Computed properties of Zr3TiZn2N2 (Pm)

Zr3TiZn2N2 was built from Ti2ZnN (R-3m) by replacing 75% of the Ti by Zr in an ordered pattern.

The DFT code relaxed the cell in r2SCAN, with the DFT code's soft PAW datasets, plane waves to 500 eV, Gaussian smearing of 0.1 eV. A copy was also relaxed with PBEsol and the machine-learned potential PET-OMat-S.

Computing times, on virtual CPUs of a shared AMD EPYC server
Method | k-points | One run
r2SCAN | 12×7×5 | 3.6 min on 1 CPU
PBEsol | 12×7×5 | 93 s on 1 CPU
r2SCAN+rVV10 | 12×7×5 | 92 s on 1 CPU
PET-OMat-S | n/a | under 1 s on 1 CPU
One run is the wall time to compute the 8-atom cell from scratch, at fixed geometry with those k-points, plus any analysis of its bands, orbitals and charges, which differs between methods.

The density of states is a broadened average over interpolated bands, and can be 20% or more from the value at the Fermi level itself.

Monoclinic, Pm (No. 6), with a = 5.523 Å, b = 3.247 Å, c = 7.088 Å, β = 107.1°
N 1b (0.004, 1/2, 0.514), 1a (0.499, 0, 0.506)
Zr 1a (0.770, 0, 0.331), 1b (0.257, 1/2, 0.306), 1a (0.245, 0, 0.702)
Ti 1b (0.720, 1/2, 0.659)
Zn 1a (0.940, 0, 0.981), 1b (0.565, 1/2, 0.000)

Formation energy (eV/atom): r2SCAN gives −1.088, PBEsol gives −1.079, PET-OMat-S gives −1.018
Volume per atom (Å³): r2SCAN gives 15.19, PBEsol gives 14.88, PET-OMat-S gives 15.49
Bulk modulus (GPa): PBEsol gives 140, PET-OMat-S gives 119
Density of states within 0.4 eV of E_F (states/eV per atom): r2SCAN gives 0.43, PBEsol gives 0.49
Shear modulus (GPa): PBEsol gives 77, PET-OMat-S gives 71
Debye temperature from elasticity (K): PBEsol gives 458, PET-OMat-S gives 442

It has no band gap in r2SCAN, and the states at the Fermi level are mainly Zr d and Ti d.

At 0 K, r2SCAN finds no imaginary vibration at the zone centre. Its r2SCAN energy of mixing from Ti2ZnN and Zr2ZnN in the R-3m structure is +12 meV/atom.